Cubic LiSn3 from first principles

LiSn3 was derived from YCd3 (Fm-3m) by replacing Cd by Sn, then replacing Y by Li.

How was it computed?
We optimised the atoms and lattice with plane-wave PBEsol in VASP, keeping the symmetry. For comparison we relaxed it with the machine-learned potential SevenNet-l3i5.

Computing times, on virtual CPUs of a shared Intel Xeon (Granite Rapids) server
Method | k-points | One run
PBEsol (VASP) | 8×8×8 | 37 s on 1 CPU
SevenNet-l3i5 | n/a | under 1 s on 1 CPU
One run is the wall time to compute the 4-atom cell from scratch, at fixed geometry with those k-points, plus any analysis of its bands, orbitals and charges, which differs between methods.

A machine-learned potential finds that this structure, once disturbed, distorts and gains at least 56 meV per atom. The density of states is a broadened average over interpolated bands, and can be 20% or more from the value at the Fermi level itself. The Fermi velocity is from interpolated bands, which at times puts it 10 to 20% too low.

Where are the atoms?
The crystal is cubic (Fm-3m). Its primitive cell in extended XYZ format, in Å:
4
Lattice="0 3.6548 3.6548 3.6548 0 3.6548 3.6548 3.6548 0" pbc="T T T"
Li 0 0 0
Sn 3.655 3.655 3.655
Sn 1.827 1.827 1.827
Sn 5.482 5.482 5.482

What does the calculation predict?
Property | Method and value
Formation energy (eV/atom) | PBEsol gives −0.110, SevenNet-l3i5 gives −0.074
Volume per atom (Å³) | PBEsol gives 24.41, SevenNet-l3i5 gives 26.18
Density of states at E_F (states/eV per atom) | PBEsol gives 0.42
Highest phonon at Γ (cm⁻¹) | SevenNet-l3i5 gives 165
Mean Fermi velocity (10⁵ m/s) | PBEsol gives 9.7

It has no band gap in PBEsol, and the states at the Fermi level are mainly Sn p.

What is known of its stability?
At 0 K, PBEsol in our DFT code finds no imaginary vibration at the zone centre, though local-orbital revPBE in the program SIESTA finds almost no stiffness against one strain.